Relaxed structures: Ge3Si3N8

A uniaxial stress strained Ge3Si3N8 along [100]. Positive strain is tensile. Indices refer to the conventional cell of the ordered crystal (Pm). On the hexagonal axes of the simpler crystal in which Si and Ge aren't told apart, [100] is of the type <11-20>. The atoms and the rest of the lattice relaxed, so that the only stress is the imposed one.

Ge3Si3N8 (Pm), -0.5% uniaxial strain along [100], relaxed in PBE (VASP):
{"group": "Pm", "cell": {"a": 7.833, "b": 3.019, "c": 7.902, "beta": 119.67}, "sites": [["Ge", "1a", 0.1753, 0, 0.7725], ["Ge", "1a", 0.5962, 0, 0.8311], ["Ge", "1b", 0.7604, 0.5, 0.5844], ["N", "1a", 0.3302, 0, 0.6576], ["N", "1a", 0.3371, 0, 0.0427], ["N", "1a", 0.6882, 0, 0.6591], ["N", "1a", 0.9717, 0, 0.3027], ["N", "1b", 0.028, 0.5, 0.7027], ["N", "1b", 0.2977, 0.5, 0.3284], ["N", "1b", 0.663, 0.5, 0.3202], ["N", "1b", 0.6837, 0.5, 0.9824], ["Si", "1a", 0.2315, 0, 0.404], ["Si", "1b", 0.4063, 0.5, 0.1772], ["Si", "1b", 0.8307, 0.5, 0.2351]]}

Ge3Si3N8 (Pm), +0.5% uniaxial strain along [100], relaxed in PBE (VASP):
{"group": "Pm", "cell": {"a": 7.898, "b": 3.015, "c": 7.899, "beta": 119.89}, "sites": [["Ge", "1a", 0.4053, 0, 0.1764], ["Ge", "1a", 0.7643, 0, 0.5947], ["Ge", "1b", 0.1753, 0.5, 0.763], ["N", "1a", 0.0284, 0, 0.6915], ["N", "1a", 0.296, 0, 0.3387], ["N", "1a", 0.6685, 0, 0.9707], ["N", "1a", 0.6737, 0, 0.3297], ["N", "1b", 0.3276, 0.5, 0.0291], ["N", "1b", 0.3417, 0.5, 0.6635], ["N", "1b", 0.6982, 0.5, 0.6807], ["N", "1b", 0.9699, 0.5, 0.296], ["Si", "1a", 0.8279, 0, 0.229], ["Si", "1b", 0.2296, 0.5, 0.4075], ["Si", "1b", 0.5934, 0.5, 0.8295]]}

Ge3Si3N8 (Pm), +1% uniaxial strain along [100], relaxed in PBE (VASP):
{"group": "Pm", "cell": {"a": 7.895, "b": 3.014, "c": 7.896, "beta": 119.53}, "sites": [["Ge", "1a", 0.177, 0, 0.4064], ["Ge", "1a", 0.594, 0, 0.764], ["Ge", "1b", 0.7643, 0.5, 0.175], ["N", "1a", 0.3293, 0, 0.6741], ["N", "1a", 0.3395, 0, 0.2968], ["N", "1a", 0.6931, 0, 0.0281], ["N", "1a", 0.9703, 0, 0.6682], ["N", "1b", 0.0296, 0.5, 0.3286], ["N", "1b", 0.2951, 0.5, 0.9703], ["N", "1b", 0.6638, 0.5, 0.3412], ["N", "1b", 0.6792, 0.5, 0.6968], ["Si", "1a", 0.2278, 0, 0.8281], ["Si", "1b", 0.408, 0.5, 0.2299], ["Si", "1b", 0.8289, 0.5, 0.5924]]}

Ge3Si3N8 (Pm), +1% uniaxial strain along [100], other dimensions held, relaxed in PBE (VASP):
{"group": "Pm", "cell": {"a": 7.92, "b": 3.017, "c": 7.923, "beta": 119.75}, "sites": [["Ge", "1a", 0.4058, 0, 0.1771], ["Ge", "1a", 0.7647, 0, 0.5943], ["Ge", "1b", 0.1758, 0.5, 0.7641], ["N", "1a", 0.0287, 0, 0.6927], ["N", "1a", 0.296, 0, 0.339], ["N", "1a", 0.6684, 0, 0.9702], ["N", "1a", 0.6739, 0, 0.3295], ["N", "1b", 0.3282, 0.5, 0.0296], ["N", "1b", 0.3415, 0.5, 0.6636], ["N", "1b", 0.6974, 0.5, 0.6796], ["N", "1b", 0.9698, 0.5, 0.2956], ["Si", "1a", 0.8276, 0, 0.2281], ["Si", "1b", 0.2294, 0.5, 0.4078], ["Si", "1b", 0.593, 0.5, 0.8287]]}
